Relaxed structures: FeBi2O6

Hydrostatic pressure was applied to FeBi2O6. The atoms and the lattice relaxed at each pressure.

FeBi2O6 (Pnnm), at 5 GPa, spin-polarized, relaxed in r2SCAN (VASP):
{"group": "Pnnm", "cell": {"a": 5.332, "b": 5.449, "c": 8.437}, "sites": [["Bi", "4e", 0, 0, 0.2062], ["Fe", "2d", 0, 0.5, 0.5], ["O", "4g", 0.2026, 0.1817, 0], ["O", "8h", 0.1461, 0.3065, 0.3453]]}

FeBi2O6 (Pnnm), at 5 GPa, spin-polarized, relaxed in PBEsol (VASP):
{"group": "Pnnm", "cell": {"a": 5.344, "b": 5.38, "c": 8.43}, "sites": [["Bi", "4e", 0, 0, 0.2043], ["Fe", "2d", 0, 0.5, 0.5], ["O", "4g", 0.2052, 0.1853, 0], ["O", "8h", 0.1461, 0.3058, 0.3464]]}

FeBi2O6 (Pnnm), at 10 GPa, spin-polarized, relaxed in r2SCAN (VASP):
{"group": "Pnnm", "cell": {"a": 4.968, "b": 5.367, "c": 8.578}, "sites": [["Bi", "4e", 0, 0, 0.194], ["Fe", "2c", 0, 0.5, 0], ["O", "4g", 0.2062, 0.2034, 0], ["O", "8h", 0.2073, 0.6506, 0.1512]]}

FeBi2O6 (Pnnm), at 10 GPa, spin-polarized, relaxed in PBEsol (VASP):
{"group": "Pnnm", "cell": {"a": 4.912, "b": 5.376, "c": 8.63}, "sites": [["Bi", "4e", 0, 0, 0.1928], ["Fe", "2c", 0, 0.5, 0], ["O", "4g", 0.2093, 0.2097, 0], ["O", "8h", 0.2093, 0.65, 0.1486]]}

FeBi2O6 (Pnnm), at 20 GPa, spin-polarized, relaxed in r2SCAN (VASP):
{"group": "Pnnm", "cell": {"a": 4.416, "b": 5.362, "c": 8.824}, "sites": [["Bi", "4e", 0, 0, 0.1821], ["Fe", "2c", 0, 0.5, 0], ["O", "4g", 0.2349, 0.2046, 0], ["O", "8h", 0.2278, 0.6538, 0.1471]]}

FeBi2O6 (Pnnm), at 20 GPa, spin-polarized, relaxed in PBEsol (VASP) (doubtful):
{"group": "Pnnm", "cell": {"a": 4.274, "b": 5.362, "c": 8.933}, "sites": [["Bi", "4e", 0, 0, 0.1794], ["Fe", "2c", 0, 0.5, 0], ["O", "4g", 0.2417, 0.2119, 0], ["O", "8h", 0.2357, 0.6527, 0.1438]]}
